Relaxed structures: Ge4Se3Te

Biaxial strain was applied to Ge4Se3Te in the (001) plane. Positive strain is tensile. Indices refer to the conventional cell of the ordered crystal (Pm). The atoms and the rest of the lattice relaxed, so that the only stress is the imposed one.

Ge4Se3Te (Pm), relaxed in r2SCAN+rVV10 (VASP):
{"group": "Pm", "cell": {"a": 4.581, "b": 3.892, "c": 11.195, "beta": 90.14}, "sites": [["Ge", "1a", 0.6122, 0, 0.3675], ["Ge", "1a", 0.8763, 0, 0.8835], ["Ge", "1b", 0.1092, 0.5, 0.1223], ["Ge", "1b", 0.4262, 0.5, 0.6357], ["Se", "1a", 0.4754, 0, 0.1465], ["Se", "1b", 0.5103, 0.5, 0.8595], ["Se", "1b", 0.9786, 0.5, 0.3432], ["Te", "1a", 0.0117, 0, 0.642]]}

Ge4Se3Te (Pm), relaxed in rev-vdW-DF2 (VASP):
{"group": "Pm", "cell": {"a": 4.428, "b": 3.981, "c": 11.286, "beta": 90.18}, "sites": [["Ge", "1a", 0.6144, 0, 0.3668], ["Ge", "1a", 0.8737, 0, 0.8824], ["Ge", "1b", 0.1092, 0.5, 0.1241], ["Ge", "1b", 0.4251, 0.5, 0.6367], ["Se", "1a", 0.4958, 0, 0.1423], ["Se", "1b", 0.0014, 0.5, 0.3479], ["Se", "1b", 0.4889, 0.5, 0.862], ["Te", "1a", 0.9914, 0, 0.6378]]}

Ge4Se3Te (Pm), relaxed in LDA (GPAW) (doubtful: it relaxed to a cell whose proportions differ from the given one's by over 8%):
{"group": "Pm", "cell": {"a": 4.233, "b": 3.914, "c": 10.901, "beta": 90.33}, "sites": [["Ge", "1a", 0.6123, 0, 0.3703], ["Ge", "1a", 0.8767, 0, 0.8882], ["Ge", "1b", 0.103, 0.5, 0.1199], ["Ge", "1b", 0.4302, 0.5, 0.6335], ["Se", "1a", 0.5011, 0, 0.1393], ["Se", "1b", 0.0103, 0.5, 0.3493], ["Se", "1b", 0.4819, 0.5, 0.8639], ["Te", "1a", 0.9844, 0, 0.6358]]}

Ge4Se3Te (Pm), -1.2% biaxial strain in the (001) plane, relaxed in r2SCAN+rVV10 (VASP):
{"group": "Pm", "cell": {"a": 4.528, "b": 3.845, "c": 11.275, "beta": 90.22}, "sites": [["Ge", "1a", 0.6118, 0, 0.3671], ["Ge", "1a", 0.8787, 0, 0.8816], ["Ge", "1b", 0.1076, 0.5, 0.1227], ["Ge", "1b", 0.4267, 0.5, 0.638], ["Se", "1a", 0.4802, 0, 0.1467], ["Se", "1b", 0.5054, 0.5, 0.8605], ["Se", "1b", 0.9842, 0.5, 0.3429], ["Te", "1a", 0.0055, 0, 0.6406]]}

Ge4Se3Te (Pm), -1.2% biaxial strain in the (001) plane, relaxed in rev-vdW-DF2 (VASP):
{"group": "Pm", "cell": {"a": 4.376, "b": 3.933, "c": 11.354, "beta": 90.21}, "sites": [["Ge", "1a", 0.6131, 0, 0.3662], ["Ge", "1a", 0.876, 0, 0.8808], ["Ge", "1b", 0.1073, 0.5, 0.1245], ["Ge", "1b", 0.4262, 0.5, 0.6392], ["Se", "1a", 0.5014, 0, 0.1422], ["Se", "1b", 0.0074, 0.5, 0.3476], ["Se", "1b", 0.4833, 0.5, 0.8632], ["Te", "1a", 0.9853, 0, 0.6362]]}

Ge4Se3Te (Pm), -1.2% biaxial strain in the (001) plane, relaxed in LDA (GPAW) (doubtful: it relaxed to a cell whose proportions differ from the given one's by over 8%):
{"group": "Pm", "cell": {"a": 4.187, "b": 3.865, "c": 10.969, "beta": 90.35}, "sites": [["Ge", "1a", 0.6102, 0, 0.3699], ["Ge", "1a", 0.8788, 0, 0.8875], ["Ge", "1b", 0.1004, 0.5, 0.1205], ["Ge", "1b", 0.432, 0.5, 0.6349], ["Se", "1a", 0.5071, 0, 0.1391], ["Se", "1b", 0.0164, 0.5, 0.3493], ["Se", "1b", 0.4761, 0.5, 0.8641], ["Te", "1a", 0.9791, 0, 0.6347]]}

Ge4Se3Te (Pm), -2.4% biaxial strain in the (001) plane, relaxed in r2SCAN+rVV10 (VASP):
{"group": "Pm", "cell": {"a": 4.473, "b": 3.798, "c": 11.331, "beta": 90.16}, "sites": [["Ge", "1a", 0.6071, 0, 0.3677], ["Ge", "1a", 0.8837, 0, 0.8799], ["Ge", "1b", 0.1032, 0.5, 0.1227], ["Ge", "1b", 0.4316, 0.5, 0.6395], ["Se", "1a", 0.4818, 0, 0.1475], ["Se", "1b", 0.5033, 0.5, 0.8613], ["Se", "1b", 0.9855, 0.5, 0.3426], ["Te", "1a", 0.0036, 0, 0.6388]]}

Ge4Se3Te (Pm), -2.4% biaxial strain in the (001) plane, relaxed in rev-vdW-DF2 (VASP):
{"group": "Pm", "cell": {"a": 4.323, "b": 3.885, "c": 11.411, "beta": 90.23}, "sites": [["Ge", "1a", 0.6114, 0, 0.3661], ["Ge", "1a", 0.8782, 0, 0.8796], ["Ge", "1b", 0.1051, 0.5, 0.1247], ["Ge", "1b", 0.4276, 0.5, 0.6412], ["Se", "1a", 0.5068, 0, 0.1423], ["Se", "1b", 0.0131, 0.5, 0.3474], ["Se", "1b", 0.478, 0.5, 0.8642], ["Te", "1a", 0.9799, 0, 0.6345]]}

Ge4Se3Te (Pm), -2.4% biaxial strain in the (001) plane, relaxed in LDA (GPAW) (doubtful: it relaxed to a cell whose proportions differ from the given one's by over 8%):
{"group": "Pm", "cell": {"a": 4.136, "b": 3.818, "c": 11.022, "beta": 90.39}, "sites": [["Ge", "1a", 0.6068, 0, 0.3702], ["Ge", "1a", 0.8824, 0, 0.8882], ["Ge", "1b", 0.0958, 0.5, 0.1209], ["Ge", "1b", 0.4353, 0.5, 0.6346], ["Se", "1a", 0.5113, 0, 0.139], ["Se", "1b", 0.0209, 0.5, 0.3496], ["Se", "1b", 0.472, 0.5, 0.863], ["Te", "1a", 0.9756, 0, 0.6344]]}

Ge4Se3Te (Pm), -3.6% biaxial strain in the (001) plane, relaxed in r2SCAN+rVV10 (VASP):
{"group": "Pm", "cell": {"a": 4.418, "b": 3.752, "c": 11.386, "beta": 90.16}, "sites": [["Ge", "1a", 0.6026, 0, 0.3687], ["Ge", "1a", 0.8885, 0, 0.8783], ["Ge", "1b", 0.0989, 0.5, 0.1224], ["Ge", "1b", 0.4373, 0.5, 0.6411], ["Se", "1a", 0.483, 0, 0.1486], ["Se", "1b", 0.5012, 0.5, 0.8621], ["Se", "1b", 0.9867, 0.5, 0.342], ["Te", "1a", 0.0019, 0, 0.6368]]}

Ge4Se3Te (Pm), -3.6% biaxial strain in the (001) plane, relaxed in rev-vdW-DF2 (VASP):
{"group": "Pm", "cell": {"a": 4.27, "b": 3.837, "c": 11.48, "beta": 90.31}, "sites": [["Ge", "1a", 0.6086, 0, 0.3654], ["Ge", "1a", 0.882, 0, 0.8784], ["Ge", "1b", 0.1021, 0.5, 0.1249], ["Ge", "1b", 0.429, 0.5, 0.644], ["Se", "1a", 0.5119, 0, 0.1421], ["Se", "1b", 0.0183, 0.5, 0.347], ["Se", "1b", 0.4739, 0.5, 0.8656], ["Te", "1a", 0.9743, 0, 0.6325]]}

Ge4Se3Te (Pm), -3.6% biaxial strain in the (001) plane, other dimensions held, relaxed in r2SCAN+rVV10 (VASP):
{"group": "Pm", "cell": {"a": 4.418, "b": 3.752, "c": 11.201, "beta": 90.11}, "sites": [["Ge", "1a", 0.6035, 0, 0.3711], ["Ge", "1a", 0.8868, 0, 0.8822], ["Ge", "1b", 0.1002, 0.5, 0.1198], ["Ge", "1b", 0.4366, 0.5, 0.6371], ["Se", "1a", 0.483, 0, 0.1477], ["Se", "1b", 0.5008, 0.5, 0.8618], ["Se", "1b", 0.9866, 0.5, 0.3427], ["Te", "1a", 0.0025, 0, 0.6375]]}

Ge4Se3Te (Pm), -3.6% biaxial strain in the (001) plane, other dimensions held, relaxed in rev-vdW-DF2 (VASP):
{"group": "Pm", "cell": {"a": 4.27, "b": 3.837, "c": 11.287, "beta": 90.18}, "sites": [["Ge", "1a", 0.6024, 0, 0.3694], ["Ge", "1a", 0.8852, 0, 0.8825], ["Ge", "1b", 0.0973, 0.5, 0.1218], ["Ge", "1b", 0.4374, 0.5, 0.6387], ["Se", "1a", 0.5041, 0, 0.1428], ["Se", "1b", 0.0098, 0.5, 0.3471], ["Se", "1b", 0.4796, 0.5, 0.8642], ["Te", "1a", 0.9843, 0, 0.6335]]}

Ge4Se3Te (Pm), -3.6% biaxial strain in the (001) plane, other dimensions held, relaxed in LDA (GPAW) (doubtful: it relaxed to a cell whose proportions differ from the given one's by over 8%):
{"group": "Pm", "cell": {"a": 4.085, "b": 3.771, "c": 10.888, "beta": 90.28}, "sites": [["Ge", "1a", 0.5969, 0, 0.3747], ["Ge", "1a", 0.8884, 0, 0.8933], ["Ge", "1b", 0.0876, 0.5, 0.1187], ["Ge", "1b", 0.4458, 0.5, 0.6264], ["Se", "1a", 0.509, 0, 0.1398], ["Se", "1b", 0.0172, 0.5, 0.3507], ["Se", "1b", 0.4738, 0.5, 0.8597], ["Te", "1a", 0.9813, 0, 0.6368]]}
